Cubic Sm3Ni4Si4 from first principles

The starting structure is that of Ca3Ir4Ge4 (I-43m), with Ca replaced by Sm, Ir replaced by Ni, and Ge replaced by Si.

VASP relaxed the atoms and the lattice in PBE, with PBE PAW potentials (Si, Ni_pv, Sm_3), a 520 eV cutoff, Gaussian smearing of 0.1 eV and 5×5×5 k-points along the computed cell's own vectors. The spins are collinear and spin–orbit coupling is left out, so no moment has an orbital part. An atom's moment is the part within a sphere round it, so the atoms' moments needn't add up to the cell's.

Computing times, on virtual CPUs of a shared Intel Xeon server
Method | k-points | Work | Runs | Total CPU time
PBE (VASP) | 5×5×5 | 1 cell of 11 atoms, relaxed | 5 | 2.2 h
A total includes any relaxation, mostly from another method's geometry, and further runs for band edges, spin states, other properties or references, whose cells and meshes can differ.

A machine-learned potential finds that the relaxed structure, once disturbed, distorts and gains about 11 meV per atom or more. The 4f electrons of Sm are frozen in the core, as in Sm³⁺, so no computed moment includes theirs. By Hund's rules the free ion has 0.71 μB, from spin and orbit together, and a crystal's field can lower that. The PBE formation energy is against the pure elements, each relaxed by the same method, and has no fitted corrections. In a test on known compounds, such values lay typically 0.05 eV per atom from measured enthalpies, and over 0.18 in one case of ten. It doesn't show whether the crystal is stable against other compounds.

The crystal is cubic (I-43m). Its 11-atom cell in fractional coordinates:
a, b, c = 6.259, 6.259, 6.259 Å; α, β, γ = 109.47°, 109.47°, 109.47°
Si 0.6294 0 0
Si 0 0.6294 0
Si 0 0 0.6294
Si 0.3706 0.3706 0.3706
Ni 0.2724 0 0
Ni 0 0.2724 0
Ni 0 0 0.2724
Ni 0.7276 0.7276 0.7276
Sm 0 0.5 0.5
Sm 0.5 0 0.5
Sm 0.5 0.5 0

Spin moments in μB, without the 4f electrons of Sm, in the same order of atoms:
PBE: 0.00 0.00 0.00 0.00 0.00 0.00 0.00 0.00 0.00 0.00 0.00

Net spin moment of the 11-atom cell, without the 4f electrons of Sm: PBE gives 0.00 μB
Formation energy: PBE gives −0.707 eV/atom
Volume: PBE gives 17.16 Å³ per atom

In PBE the state given has no atom with a moment of 0.1 μB or more, and no gap or one of under 0.1 eV. Its spins started with sizes of 1.5 μB on Ni. The crystal was first relaxed from a start with parallel spins, and two other patterns of signs were then tried at that geometry. Both ended with much the same moments as the first. An order that wasn't tried may lie lower. The relaxation kept the symmetry of the atoms and their starting spins. Any distortions of under 0.02 Å were then averaged out.